Relaxed structures: Na3PS4

Films of Na3PS4 with (001) faces were cut to different thicknesses. Each has the bulk's composition, and bare surfaces. Indices refer to the conventional cell of the ordered crystal (I-43m). The in-plane lattice was held at the bulk's, and all atoms relaxed.

The (001) surface of Na3PS4 (I-43m), 6.9 Å film, relaxed in PBEsol (GPAW):
16
Lattice="6.9201 0 0 0 6.9201 0 0 0 18.8409" pbc="T T F"
S 2.248 2.248 6.354
S 4.672 4.672 6.354
Na 3.46 0 7.533
Na 0 3.46 7.533
P 3.46 3.46 7.472
Na 0 0 8.014
S 4.672 2.248 8.691
S 2.248 4.672 8.691
S 1.212 1.212 10.15
S 5.709 5.709 10.15
Na 3.46 3.46 10.827
Na 3.46 0 11.308
Na 0 3.46 11.308
P 0 0 11.369
S 5.708 1.212 12.487
S 1.212 5.708 12.487

The (001) surface of Na3PS4 (I-43m), 10.4 Å film, relaxed in PBEsol (GPAW):
24
Lattice="6.9201 0 0 0 6.9201 0 0 0 22.2997" pbc="T T F"
S 2.257 2.257 6.452
S 4.663 4.663 6.452
Na 3.46 0 7.639
Na 0 3.46 7.639
P 3.46 3.46 7.597
Na 0 0 7.815
S 4.665 2.255 8.813
S 2.255 4.665 8.813
S 1.199 1.199 9.964
S 5.721 5.721 9.964
P 0 0 11.15
Na 3.46 0 11.15
Na 0 3.46 11.15
Na 3.46 3.46 11.15
S 5.721 1.199 12.336
S 1.199 5.721 12.336
S 2.255 2.255 13.486
S 4.665 4.665 13.486
Na 0 0 14.485
Na 3.46 0 14.66
Na 0 3.46 14.66
P 3.46 3.46 14.703
S 4.663 2.257 15.848
S 2.257 4.663 15.848

The (001) surface of Na3PS4 (I-43m), 13.8 Å film, relaxed in PBEsol (GPAW):
32
Lattice="6.9201 0 0 0 6.9201 0 0 0 25.7585" pbc="T T F"
S 2.255 2.255 6.432
S 4.665 4.665 6.432
Na 3.46 0 7.61
Na 0 3.46 7.61
P 3.46 3.46 7.571
Na 0 0 7.847
S 4.669 2.252 8.784
S 2.252 4.669 8.784
S 1.194 1.194 9.997
S 5.727 5.727 9.997
Na 3.46 3.46 11.072
P 0 0 11.199
Na 3.46 0 11.156
Na 0 3.46 11.156
S 5.724 1.196 12.383
S 1.196 5.724 12.383
S 2.264 2.264 13.375
S 4.656 4.656 13.375
Na 3.46 0 14.603
Na 0 3.46 14.603
P 3.46 3.46 14.559
Na 0 0 14.686
S 4.654 2.266 15.762
S 2.266 4.654 15.762
S 1.208 1.208 16.974
S 5.712 5.712 16.974
Na 3.46 3.46 17.912
Na 3.46 0 18.148
Na 0 3.46 18.148
P 0 0 18.187
S 5.715 1.205 19.327
S 1.205 5.715 19.327

The (001) surface of Na3PS4 (I-43m), 17.3 Å film, relaxed in PBEsol (GPAW):
40
Lattice="6.9201 0 0 0 6.9201 0 0 0 29.2172" pbc="T T F"
S 2.255 2.255 6.43
S 4.665 4.665 6.43
Na 3.46 0 7.607
Na 0 3.46 7.607
P 3.46 3.46 7.571
Na 0 0 7.834
S 4.668 2.253 8.785
S 2.253 4.668 8.785
S 1.195 1.195 9.983
S 5.725 5.725 9.983
Na 3.46 0 11.141
Na 0 3.46 11.141
Na 3.46 3.46 11.09
P 0 0 11.181
S 5.721 1.199 12.359
S 1.199 5.721 12.359
S 2.271 2.271 13.405
S 4.649 4.649 13.405
Na 0 0 14.609
Na 3.46 0 14.609
Na 0 3.46 14.609
P 3.46 3.46 14.609
S 4.649 2.271 15.812
S 2.271 4.649 15.812
S 1.199 1.199 16.858
S 5.721 5.721 16.858
P 0 0 18.036
Na 3.46 0 18.076
Na 0 3.46 18.076
Na 3.46 3.46 18.128
S 5.725 1.195 19.234
S 1.195 5.725 19.234
S 2.253 2.253 20.432
S 4.668 4.668 20.432
Na 0 0 21.383
Na 3.46 0 21.61
Na 0 3.46 21.61
P 3.46 3.46 21.646
S 4.665 2.255 22.787
S 2.255 4.665 22.787
